Relaxed structures: PbCd2ZnSe4

Films of PbCd2ZnSe4 with (010) faces were cut to different thicknesses. Each has the bulk's composition, and bare surfaces. Indices refer to the conventional cell of the ordered crystal (Cm). The in-plane lattice was held at the bulk's, and all atoms relaxed.

The (010) surface of PbCd2ZnSe4 (Cm), 4.2 Å film, relaxed in HSE06:
16
Lattice="13.3522 -0.0043 0 -0.1615 8.1468 0 0 0 15.1205" pbc="T T F"
Pb 6.239 6.845 5.874
Se 9.043 6.94 5.982
Se 5.674 1.414 6.406
Se 2.271 6.939 6.723
Se 12.704 1.233 6.895
Cd 10.126 0.936 7.073
Cd 3.372 1.077 7.533
Zn 0.018 7.187 7.477
Zn 6.775 3.112 7.643
Cd 9.968 5.148 7.587
Cd 3.369 5.011 8.048
Se 5.947 5.309 8.225
Se 9.028 2.863 8.398
Se 12.27 5.485 8.714
Se 2.448 2.869 9.139
Pb 12.996 2.769 9.246

The (010) surface of PbCd2ZnSe4 (Cm), 4.2 Å film, relaxed in PBEsol:
16
Lattice="13.1133 -0.0001 0 -0.1561 8.0851 0 0 0 15.1205" pbc="T T F"
Pb 6.063 6.785 5.949
Se 8.866 6.884 5.955
Se 5.576 1.439 6.402
Se 2.274 6.879 6.707
Se 12.51 1.217 6.811
Cd 9.948 0.918 7.051
Zn 0.035 7.135 7.455
Cd 3.301 1.084 7.55
Cd 9.78 5.126 7.57
Zn 6.67 3.092 7.665
Cd 3.313 4.96 8.069
Se 5.875 5.259 8.31
Se 8.909 2.836 8.414
Se 12.055 5.481 8.718
Pb 12.698 2.743 9.171
Se 2.388 2.842 9.166

The (010) surface of PbCd2ZnSe4 (Cm), 4.2 Å film, relaxed in r2SCAN:
16
Lattice="13.274 0.0021 0 -0.1567 8.1669 0 0 0 15.1205" pbc="T T F"
Pb 6.174 6.865 5.894
Se 8.984 6.963 5.967
Se 5.655 1.433 6.435
Se 2.278 6.958 6.722
Se 12.644 1.227 6.874
Cd 10.062 0.931 7.07
Cd 3.344 1.087 7.547
Zn 0.033 7.212 7.464
Cd 9.902 5.172 7.574
Zn 6.748 3.129 7.656
Cd 3.347 5.013 8.05
Se 5.928 5.31 8.247
Se 8.994 2.876 8.398
Se 12.214 5.517 8.685
Pb 12.889 2.783 9.227
Se 2.425 2.878 9.154

The (010) surface of PbCd2ZnSe4 (Cm), 6.4 Å film, relaxed in HSE06:
24
Lattice="13.3522 -0.0043 0 -0.1615 8.1468 0 0 0 17.241" pbc="T T F"
Pb 6.18 6.745 6.125
Se 12.596 1.279 6.189
Se 8.981 6.66 6.263
Se 5.989 1.414 6.449
Se 2.298 6.905 6.414
Cd 10.138 0.819 6.842
Cd 3.468 1.082 6.949
Zn 0.024 7.406 6.977
Zn 6.86 1.889 8.621
Se 9.214 2.58 8.621
Pb 12.918 2.841 8.621
Se 2.445 2.864 8.621
Se 5.798 5.536 8.621
Cd 3.157 5.643 8.621
Cd 9.611 5.766 8.621
Se 12.341 5.968 8.621
Cd 3.468 1.082 10.292
Zn 0.024 7.406 10.264
Cd 10.138 0.819 10.399
Se 5.989 1.414 10.792
Se 2.298 6.905 10.827
Se 8.981 6.66 10.978
Se 12.596 1.279 11.052
Pb 6.18 6.745 11.116

The (010) surface of PbCd2ZnSe4 (Cm), 6.4 Å film, relaxed in PBEsol:
24
Lattice="13.1133 -0.0001 0 -0.1561 8.0851 0 0 0 17.241" pbc="T T F"
Se 12.347 1.222 6.207
Se 8.84 6.623 6.323
Pb 6.065 6.707 6.257
Se 2.317 6.822 6.447
Se 5.92 1.454 6.531
Cd 9.894 0.852 6.937
Cd 3.434 1.061 7.003
Zn 0.063 7.344 7.029
Zn 6.55 2.493 8.621
Se 9.038 2.733 8.621
Se 2.333 2.818 8.621
Pb 12.59 2.781 8.621
Se 5.739 5.097 8.621
Cd 3.09 5.48 8.621
Cd 9.521 5.603 8.621
Se 12.209 5.847 8.621
Cd 3.434 1.061 10.238
Zn 0.063 7.344 10.212
Cd 9.894 0.852 10.304
Se 5.92 1.454 10.71
Se 2.317 6.822 10.794
Se 8.84 6.623 10.918
Se 12.347 1.222 11.034
Pb 6.065 6.707 10.984

The (010) surface of PbCd2ZnSe4 (Cm), 6.4 Å film, relaxed in r2SCAN:
24
Lattice="13.274 0.0021 0 -0.1567 8.1669 0 0 0 17.241" pbc="T T F"
Pb 6.135 6.764 6.133
Se 12.532 1.278 6.202
Se 8.94 6.679 6.264
Se 2.287 6.93 6.425
Se 5.967 1.426 6.464
Cd 10.076 0.814 6.878
Cd 3.447 1.083 6.979
Zn 0.032 7.437 7.012
Zn 6.819 1.918 8.621
Se 9.158 2.627 8.621
Se 2.429 2.896 8.621
Pb 12.825 2.867 8.621
Se 5.792 5.511 8.621
Cd 3.148 5.651 8.621
Cd 9.524 5.743 8.621
Se 12.268 5.995 8.621
Zn 0.032 7.437 10.229
Cd 3.447 1.083 10.262
Cd 10.076 0.814 10.363
Se 5.967 1.426 10.777
Se 2.287 6.93 10.816
Se 12.532 1.278 11.039
Se 8.94 6.679 10.977
Pb 6.135 6.764 11.108

The (010) surface of PbCd2ZnSe4 (Cm), 8.5 Å film, relaxed in HSE06:
32
Lattice="13.3522 -0.0043 0 -0.1615 8.1468 0 0 0 19.3615" pbc="T T F"
Pb 6.304 6.676 6.05
Se 9.072 6.752 6.25
Se 12.564 1.335 6.317
Se 2.298 6.893 6.421
Se 6.03 1.251 6.672
Cd 10.085 0.913 7.013
Zn 0.064 7.477 7.078
Cd 3.53 0.98 7.158
Se 5.806 5.017 8.348
Cd 3.135 5.392 8.436
Cd 9.8 5.566 8.461
Zn 6.676 2.631 8.59
Se 12.459 5.886 8.594
Se 2.358 2.775 8.671
Se 9.207 2.793 8.667
Pb 12.86 2.8 8.741
Pb 6.103 6.876 10.62
Se 8.953 6.846 10.691
Se 2.45 6.868 10.695
Se 5.864 1.815 10.767
Zn -0.081 6.706 10.772
Cd 9.892 1.317 10.926
Cd 3.204 1.494 10.901
Se 12.563 0.942 11.014
Cd 10.126 5.051 12.204
Zn 6.821 3.402 12.284
Cd 3.329 4.988 12.349
Se 12.626 5.323 12.69
Se 9.055 2.817 12.94
Se 5.807 5.41 13.045
Se 2.476 2.681 13.112
Pb 13.06 2.6 13.311

The (010) surface of PbCd2ZnSe4 (Cm), 8.5 Å film, relaxed in PBEsol:
32
Lattice="13.1133 -0.0001 0 -0.1561 8.0851 0 0 0 19.3615" pbc="T T F"
Pb 6.146 6.602 6.12
Se 8.922 6.682 6.244
Se 12.339 1.367 6.341
Se 2.289 6.855 6.454
Se 5.963 1.234 6.743
Cd 9.887 0.88 7.063
Zn 0.084 7.478 7.112
Cd 3.482 0.977 7.265
Se 5.721 4.925 8.391
Cd 3.078 5.355 8.467
Cd 9.615 5.546 8.471
Se 12.263 5.831 8.548
Zn 6.571 2.58 8.658
Se 2.288 2.78 8.703
Se 9.057 2.793 8.68
Pb 12.555 2.795 8.781
Pb 5.92 6.838 10.581
Zn -0.064 6.623 10.703
Se 2.422 6.836 10.682
Se 8.766 6.823 10.658
Se 5.784 1.789 10.814
Cd 9.713 1.313 10.895
Cd 3.136 1.503 10.891
Se 12.356 0.882 10.97
Cd 9.961 5.02 12.097
Zn 6.719 3.435 12.25
Cd 3.253 4.923 12.298
Se 12.441 5.277 12.618
Se 8.923 2.813 12.907
Se 5.704 5.409 13.021
Se 2.443 2.64 13.117
Pb 12.781 2.559 13.241

The (010) surface of PbCd2ZnSe4 (Cm), 8.5 Å film, relaxed in r2SCAN:
32
Lattice="13.274 0.0021 0 -0.1567 8.1669 0 0 0 19.3615" pbc="T T F"
Pb 6.258 6.673 6.058
Se 9.034 6.769 6.235
Se 12.489 1.378 6.38
Se 2.288 6.936 6.423
Se 6.02 1.214 6.76
Cd 10.011 0.897 7.066
Zn 0.077 7.539 7.099
Cd 3.512 0.98 7.232
Se 5.778 4.979 8.335
Cd 3.112 5.412 8.427
Cd 9.741 5.582 8.452
Zn 6.647 2.625 8.646
Se 12.404 5.91 8.551
Se 2.336 2.806 8.701
Se 9.155 2.821 8.688
Pb 12.759 2.831 8.815
Pb 6.044 6.913 10.546
Zn -0.068 6.707 10.716
Se 2.439 6.903 10.673
Se 8.894 6.89 10.661
Se 5.845 1.825 10.811
Cd 9.827 1.33 10.935
Cd 3.183 1.498 10.91
Se 12.494 0.897 11.027
Cd 10.071 5.065 12.129
Zn 6.793 3.457 12.263
Cd 3.295 4.98 12.295
Se 12.579 5.299 12.601
Se 9.003 2.854 12.938
Se 5.774 5.46 12.982
Se 2.476 2.685 13.126
Pb 12.973 2.591 13.304

The (010) surface of PbCd2ZnSe4 (Cm), 10.6 Å film, relaxed in HSE06:
40
Lattice="13.3522 -0.0043 0 -0.1615 8.1468 0 0 0 21.482" pbc="T T F"
Se 12.546 1.137 6.09
Pb 6.306 6.701 6.084
Se 9.066 6.675 6.308
Se 2.323 6.857 6.438
Se 6.051 1.3 6.659
Cd 10.095 0.866 6.936
Zn 0.057 7.378 7.047
Cd 3.549 0.97 7.087
Pb 12.873 2.781 8.42
Se 5.822 5.082 8.404
Cd 3.149 5.425 8.512
Zn 6.69 2.68 8.589
Se 2.372 2.795 8.563
Se 9.219 2.784 8.574
Cd 9.836 5.564 8.556
Se 12.494 5.857 8.667
Se 12.556 1.064 10.741
Cd 9.876 1.301 10.741
Cd 3.257 1.519 10.741
Se 5.907 1.79 10.741
Pb 6.093 6.815 10.741
Se 8.936 6.84 10.741
Zn -0.055 6.901 10.741
Se 2.482 6.913 10.741
Se 12.494 5.857 12.815
Zn 6.69 2.68 12.893
Se 2.372 2.795 12.919
Se 9.219 2.784 12.908
Cd 9.836 5.564 12.926
Cd 3.149 5.425 12.97
Pb 12.873 2.781 13.062
Se 5.822 5.082 13.078
Cd 3.549 0.97 14.395
Zn 0.057 7.378 14.435
Cd 10.095 0.866 14.546
Se 6.051 1.3 14.823
Se 2.323 6.857 15.044
Se 9.066 6.675 15.174
Se 12.546 1.137 15.392
Pb 6.306 6.701 15.398

The (010) surface of PbCd2ZnSe4 (Cm), 10.6 Å film, relaxed in PBEsol:
40
Lattice="13.1133 -0.0001 0 -0.1561 8.0851 0 0 0 21.482" pbc="T T F"
Se 12.321 1.139 6.121
Pb 6.152 6.656 6.155
Se 8.918 6.602 6.329
Se 2.311 6.82 6.478
Se 5.978 1.322 6.695
Cd 9.897 0.835 7.011
Zn 0.075 7.36 7.111
Cd 3.502 0.974 7.183
Se 5.734 5.02 8.45
Pb 12.568 2.756 8.461
Cd 3.085 5.383 8.543
Zn 6.582 2.661 8.623
Se 2.3 2.798 8.592
Se 9.07 2.781 8.609
Cd 9.667 5.536 8.583
Se 12.311 5.793 8.675
Se 12.357 1.008 10.741
Cd 9.701 1.273 10.741
Cd 3.17 1.52 10.741
Se 5.807 1.774 10.741
Zn -0.036 6.81 10.741
Pb 5.925 6.776 10.741
Se 8.767 6.792 10.741
Se 2.458 6.875 10.741
Se 12.311 5.793 12.807
Zn 6.582 2.661 12.859
Se 2.3 2.798 12.89
Se 9.07 2.781 12.873
Cd 3.085 5.383 12.939
Cd 9.667 5.536 12.899
Pb 12.568 2.756 13.021
Se 5.734 5.02 13.032
Cd 3.502 0.974 14.299
Zn 0.075 7.36 14.371
Cd 9.897 0.835 14.471
Se 5.978 1.322 14.787
Se 2.311 6.82 15.004
Se 8.918 6.602 15.153
Pb 6.152 6.656 15.327
Se 12.321 1.139 15.361

The (010) surface of PbCd2ZnSe4 (Cm), 10.6 Å film, relaxed in r2SCAN:
40
Lattice="13.274 0.0021 0 -0.1567 8.1669 0 0 0 21.482" pbc="T T F"
Se 12.474 1.135 6.121
Pb 6.258 6.713 6.108
Se 9.026 6.682 6.315
Se 2.314 6.886 6.458
Se 6.037 1.299 6.703
Cd 10.024 0.85 6.984
Cd 3.535 0.968 7.142
Zn 0.068 7.414 7.089
Pb 12.771 2.797 8.444
Se 5.798 5.076 8.424
Cd 3.124 5.442 8.527
Zn 6.659 2.695 8.609
Se 2.349 2.822 8.571
Se 9.167 2.811 8.584
Cd 9.782 5.581 8.57
Se 12.443 5.88 8.678
Se 12.49 1.046 10.741
Cd 9.809 1.309 10.741
Cd 3.23 1.536 10.741
Se 5.882 1.805 10.741
Pb 6.039 6.841 10.741
Zn -0.043 6.916 10.741
Se 8.883 6.874 10.741
Se 2.473 6.953 10.741
Se 12.443 5.88 12.804
Zn 6.659 2.695 12.873
Se 2.349 2.822 12.911
Se 9.167 2.811 12.898
Cd 9.782 5.581 12.912
Pb 12.771 2.797 13.038
Cd 3.124 5.442 12.955
Se 5.798 5.076 13.058
Cd 3.535 0.968 14.34
Zn 0.068 7.414 14.393
Cd 10.024 0.85 14.498
Se 6.037 1.299 14.779
Se 2.314 6.886 15.024
Se 9.026 6.682 15.167
Se 12.474 1.135 15.361
Pb 6.258 6.713 15.374
